Computed properties of Fe5GaIn2 (P4/mmm)

This crystal was derived from Fe5GaAl2 (I4/mmm) by rearranging the Al and Ga atoms into a pattern of space group P4/mmm, then replacing Al by In.

We optimised the atoms and lattice with plane-wave PBEsol in VASP, keeping the symmetry.

Computing times, on virtual CPUs of a shared Intel Xeon server
Method | k-points | One run
PBEsol (VASP) | 6×6×6 | not given
PBEsol+DMFT (w2dynamics) | 6×6×6 | 11 min on 16 CPUs
One run is the wall time to compute the 16-atom cell from scratch, at fixed geometry with those k-points, plus any analysis of its bands, orbitals and charges, which differs between methods. DMFT's k-points and times are for primitive cells, which can have fewer atoms, and one run covers its bands and all the iterations of its loop.

A machine-learned potential finds that this structure, once disturbed, distorts and gains at least 40 meV per atom. The density of states is a broadened average over interpolated bands, and can be 20% or more from the value at the Fermi level itself. Bulk Fe5GaIn2 was computed with parallel spins. At its relaxed geometry under PBEsol, one antiparallel start ends about 220 meV per magnetic atom higher, and no other order was tried.

The crystal is tetragonal (P4/mmm). Its primitive cell in extended XYZ format, in Å:
16
Lattice="0 5.6504 0 6.2085 0 0 0 0 -6.2085" pbc="T T T"
In 0 2.825 0
In 3.104 0 -3.104
In 3.104 0 0
In 0 0 -3.104
Ga 0 2.825 -3.104
Ga 3.104 2.825 0
Fe 0 0 0
Fe 3.104 2.825 -3.104
Fe 1.603 1.576 -4.606
Fe 4.606 4.075 -1.603
Fe 4.606 1.576 -4.606
Fe 1.603 4.075 -1.603
Fe 1.603 1.576 -1.603
Fe 4.606 4.075 -4.606
Fe 1.603 4.075 -4.606
Fe 4.606 1.576 -1.603

In PBEsol it is unstable against its elements.

Property | PBEsol
Formation energy (eV/atom) | 0.157
Spin moment per atom (μB) | 1.33
Volume per atom (Å³) | 13.61
Density of states within 0.4 eV of E_F (states/eV per atom) | 0.93

It has no band gap in PBEsol, and the states at the Fermi level are mainly Fe d. The machine-learned potential SevenNet-0 has no result, as it relaxes the crystal to another structure. Dynamical mean-field theory (PBEsol+DMFT in w2dynamics; U = 6.6 eV and J = 0.82 eV on Fe d) describes the paramagnet at 600 K. Such results depend on U and J. The paramagnet is a metal whose carriers scatter off the localised d electrons of Fe, so no mass enhancement is given. It has unscreened d moments of up to 2.6 μB.